Computed properties of TaInSeS (Pmm2)

TaInSeS was modelled from NbInS2 (P-6m2) by replacing Nb by Ta, then making a 1 + 1 superlattice of S and Se (11-20) planes (on the ordered crystal's own axes).

How was it computed?
PBEsol: plane-wave DFT (VASP), gave the structure
MACE-MPA-0: machine-learned potential, relaxed for itself
revPBE: plane-wave DFT (GPAW), relaxed for itself

Computing times, on virtual CPUs of a shared server
Method | k-points | One run
PBEsol (VASP) | 11×6×4 | not given
revPBE (GPAW) | 11×6×4 | 1.7 min on 6 CPUs
rSCAN (GPAW) | 11×6×4 | 3.9 min on 8 CPUs
MACE-MPA-0 | n/a | under 1 s on 1 CPU
One run is the wall time to compute the 8-atom cell from scratch, at fixed geometry with those k-points, plus any analysis of its bands, orbitals and charges, which differs between methods.

The density of states is a broadened average over interpolated bands, and can be 20% or more from the value at the Fermi level itself. The formation energy's elemental references include the S8 molecule.

Where are the atoms?
The crystal is orthorhombic (Pmm2). Its primitive cell in fractional coordinates:
a, b, c = 3.338, 5.773, 9.014 Å; α, β, γ = 90°, 90°, 90°
Se 0 0.3352 0.6829
Se 0 0.3352 0.3171
S 0.5 0.8323 0.6748
S 0.5 0.8323 0.3252
Ta 0 0.6787 0.5
Ta 0.5 0.1554 0.5
In 0 0.3324 0
In 0.5 0.8321 0

What does the calculation predict?
Property | Method and value
Formation energy (eV/atom) | PBEsol gives −0.794, MACE-MPA-0 gives −0.770, revPBE gives −0.707
Volume per atom (Å³) | PBEsol gives 21.71, MACE-MPA-0 gives 23.11, revPBE gives 23.76
Bulk modulus (GPa) | MACE-MPA-0 gives 47
Density of states within 0.4 eV of E_F (states/eV per atom) | PBEsol gives 0.36, revPBE gives 0.42

It has no band gap in PBEsol.

What is known of its stability?
At 0 K, MACE-MPA-0 finds no imaginary vibration in a supercell of 64 atoms.